Relaxed structures: Si4Ge3C

One point defect at a time was put into Si4Ge3C: Ge vacancy; C-on-Ge antisite. The perfect cell has 32 atoms. Its lattice was held, and the atoms relaxed.

Si4Ge3C (P-43m), relaxed in PBE (Quantum ESPRESSO):
{"group": "P-43m", "cell": {"a": 5.284}, "sites": [["C", "1a", 0, 0, 0], ["Ge", "3c", 0, 0.5, 0.5], ["Si", "4e", 0.2219, 0.2219, 0.2219]]}

A neutral Ge vacancy in Si4Ge3C (P-43m), 32-atom cell, relaxed in PBE (Quantum ESPRESSO):
{"group": "I-42m", "cell": {"a": 10.568, "c": 10.568}, "sites": [["C", "8i", 0.2484, 0.2484, 0.0063], ["Ge", "2b", 0, 0, 0.5], ["Ge", "4c", 0, 0.5, 0], ["Ge", "16j", 0.0018, 0.241, 0.7575], ["Si", "8i", 0.122, 0.122, 0.9261], ["Si", "8i", 0.1415, 0.1415, 0.3896], ["Si", "16j", 0.1397, 0.3577, 0.6156]]}

A neutral C-on-Ge antisite in Si4Ge3C (P-43m), 32-atom cell, relaxed in PBE (Quantum ESPRESSO):
{"group": "I-42m", "cell": {"a": 10.568, "c": 10.568}, "sites": [["C", "2a", 0, 0, 0], ["C", "8i", 0.2402, 0.2402, 0.0038], ["Ge", "2b", 0, 0, 0.5], ["Ge", "4c", 0, 0.5, 0], ["Ge", "16j", 0.0007, 0.2444, 0.2496], ["Si", "8i", 0.1157, 0.1157, 0.9014], ["Si", "8i", 0.1456, 0.1456, 0.3926], ["Si", "16j", 0.1392, 0.3582, 0.1142]]}
